Relaxed structures: YZr2Ga

The outermost plane of Zr on both faces of a (110) film of YZr2Ga was replaced by Ti, Hf or Ta. The film has 16 atoms in its cell. They relaxed, at the in-plane lattice that an earlier step gave it.

A (110) film of YZr2Ga, about 8 Å thick (on the ordered crystal's own axes), relaxed in PBEsol:
16
Lattice="4.151 0 0 0 10.475 0 0 0 20.8559" pbc="T T F"
Zr 3.113 9.273 6.631
Y 1.038 6.649 7.222
Zr 3.113 1.796 7.948
Ga 1.038 3.697 7.983
Zr 1.038 10.017 8.421
Ga 3.113 7.832 8.898
Y 3.113 4.845 9.787
Zr 1.038 1.995 10.26
Zr 3.113 10.216 10.596
Y 1.038 7.366 11.069
Ga 1.038 4.378 11.958
Zr 3.113 2.194 12.435
Ga 3.113 8.514 12.873
Zr 1.038 10.414 12.908
Y 3.113 5.562 13.634
Zr 1.038 2.938 14.225

A (110) film of YZr2Ga, about 8 Å thick (on the ordered crystal's own axes), with Ti for the outermost Zr, spin-polarized, relaxed in PBEsol:
16
Lattice="4.151 0 0 0 10.475 0 0 0 20.5951" pbc="T T F"
Ti 3.113 9.248 6.658
Y 1.038 6.679 7.103
Zr 3.113 1.75 7.841
Ga 1.038 3.679 7.842
Zr 1.038 9.984 8.279
Ga 3.113 7.817 8.796
Y 3.113 4.836 9.633
Zr 1.038 1.993 10.132
Zr 3.113 10.217 10.463
Y 1.038 7.374 10.962
Ga 1.038 4.393 11.799
Zr 3.113 2.226 12.316
Ga 3.113 8.532 12.753
Zr 1.038 10.461 12.754
Y 3.113 5.532 13.492
Ti 1.038 2.963 13.937

A (110) film of YZr2Ga, about 8 Å thick (on the ordered crystal's own axes), with Hf for the outermost Zr, relaxed in PBEsol:
16
Lattice="4.151 0 0 0 10.475 0 0 0 20.5951" pbc="T T F"
Hf 3.113 9.266 6.53
Y 1.038 6.663 7.088
Zr 3.113 1.782 7.796
Ga 1.038 3.696 7.846
Zr 1.038 10.029 8.3
Ga 3.113 7.827 8.779
Y 3.113 4.842 9.647
Zr 1.038 1.996 10.114
Zr 3.113 10.215 10.481
Y 1.038 7.369 10.948
Ga 1.038 4.384 11.816
Zr 3.113 2.181 12.295
Ga 3.113 8.514 12.749
Zr 1.038 10.428 12.8
Y 3.113 5.547 13.507
Hf 1.038 2.944 14.065

A (110) film of YZr2Ga, about 8 Å thick (on the ordered crystal's own axes), with Ta for the outermost Zr, relaxed in PBEsol:
16
Lattice="4.151 0 0 0 10.475 0 0 0 20.5951" pbc="T T F"
Ta 3.113 9.186 6.722
Y 1.038 6.771 7.031
Ga 1.038 3.656 7.742
Zr 3.113 1.67 7.755
Zr 1.038 9.926 8.34
Ga 3.113 7.795 8.888
Y 3.113 4.83 9.533
Zr 1.038 1.98 10.038
Zr 3.113 10.231 10.557
Y 1.038 7.38 11.062
Ga 1.038 4.415 11.707
Zr 3.113 2.285 12.255
Zr 1.038 0.065 12.84
Ga 3.113 8.555 12.853
Y 3.113 5.439 13.564
Ta 1.038 3.025 13.873
